Relaxed structures: HfRhCoIn

In HfRhCoIn, one Rh atom in 8 was replaced by Fe, Cu or Pd. All runs used one cell of 32 atoms, in which the atoms and the lattice relaxed.

HfRhCoIn (I-4m2), spin-polarized, relaxed in PBEsol:
{"group": "I-4m2", "cell": {"a": 4.46, "c": 6.294}, "sites": [["Co", "2c", 0, 0.5, 0.25], ["Hf", "2a", 0, 0, 0], ["In", "2b", 0, 0, 0.5], ["Rh", "2d", 0, 0.5, 0.75]]}

Fe substituting for Rh in HfRhCoIn (I-4m2), 1 in 8, spin-polarized, relaxed in PBEsol (doubtful):
{"group": "I-4m2", "cell": {"a": 8.908, "c": 12.506}, "sites": [["Co", "2c", 0, 0.5, 0.25], ["Co", "2d", 0, 0.5, 0.75], ["Co", "4e", 0, 0, 0.2504], ["Co", "8g", 0.2494, 0.2494, 0], ["Fe", "2b", 0, 0, 0.5], ["Hf", "8i", 0, 0.2463, 0.377], ["Hf", "8i", 0, 0.2508, 0.8746], ["In", "8i", 0, 0.2453, 0.6225], ["In", "8i", 0, 0.2509, 0.1255], ["Rh", "2a", 0, 0, 0], ["Rh", "4f", 0, 0.5, 0.5006], ["Rh", "8h", 0.2494, 0.2506, 0.75]]}

Cu substituting for Rh in HfRhCoIn (I-4m2), 1 in 8, spin-polarized, relaxed in PBEsol:
{"group": "I-4m2", "cell": {"a": 8.892, "c": 12.614}, "sites": [["Co", "2c", 0, 0.5, 0.25], ["Co", "2d", 0, 0.5, 0.75], ["Co", "4e", 0, 0, 0.2485], ["Co", "8g", 0.2486, 0.2486, 0], ["Cu", "2b", 0, 0, 0.5], ["Hf", "8i", 0, 0.2505, 0.8748], ["Hf", "8i", 0, 0.2507, 0.3743], ["In", "8i", 0, 0.2448, 0.6223], ["In", "8i", 0, 0.2495, 0.1247], ["Rh", "2a", 0, 0, 0], ["Rh", "4f", 0, 0.5, 0.5004], ["Rh", "8h", 0.2495, 0.2505, 0.75]]}

Cu substituting for Rh in HfRhCoIn (I-4m2), 1 in 8, spin-polarized, relaxed in r2SCAN:
{"group": "I-4m2", "cell": {"a": 9.004, "c": 12.698}, "sites": [["Co", "2c", 0, 0.5, 0.25], ["Co", "2d", 0, 0.5, 0.75], ["Co", "4e", 0, 0, 0.2503], ["Co", "8g", 0.2493, 0.2493, 0], ["Cu", "2b", 0, 0, 0.5], ["Hf", "8i", 0, 0.2506, 0.8748], ["Hf", "8i", 0, 0.2527, 0.3739], ["In", "8i", 0, 0.2459, 0.6229], ["In", "8i", 0, 0.2492, 0.1248], ["Rh", "2a", 0, 0, 0], ["Rh", "4f", 0, 0.5, 0.5006], ["Rh", "8h", 0.2499, 0.2501, 0.75]]}

Pd substituting for Rh in HfRhCoIn (I-4m2), 1 in 8, spin-polarized, relaxed in PBEsol:
{"group": "I-4m2", "cell": {"a": 8.93, "c": 12.599}, "sites": [["Co", "2c", 0, 0.5, 0.25], ["Co", "2d", 0, 0.5, 0.75], ["Co", "4e", 0, 0, 0.2493], ["Co", "8g", 0.2488, 0.2488, 0], ["Hf", "8i", 0, 0.2497, 0.8751], ["Hf", "8i", 0, 0.2526, 0.3739], ["In", "8i", 0, 0.2492, 0.1246], ["In", "8i", 0, 0.2496, 0.6248], ["Pd", "2b", 0, 0, 0.5], ["Rh", "2a", 0, 0, 0], ["Rh", "4f", 0, 0.5, 0.5001], ["Rh", "8h", 0.2499, 0.2501, 0.25]]}

Pd substituting for Rh in HfRhCoIn (I-4m2), 1 in 8, spin-polarized, relaxed in r2SCAN:
{"group": "I-4m2", "cell": {"a": 9.015, "c": 12.731}, "sites": [["Co", "2c", 0, 0.5, 0.25], ["Co", "2d", 0, 0.5, 0.75], ["Co", "4e", 0, 0, 0.2496], ["Co", "8g", 0.2498, 0.2498, 0], ["Hf", "8i", 0, 0.25, 0.875], ["Hf", "8i", 0, 0.2532, 0.3733], ["In", "8i", 0, 0.2492, 0.1245], ["In", "8i", 0, 0.2501, 0.6252], ["Pd", "2b", 0, 0, 0.5], ["Rh", "2a", 0, 0, 0], ["Rh", "4f", 0, 0.5, 0], ["Rh", "8h", 0.2497, 0.2503, 0.25]]}
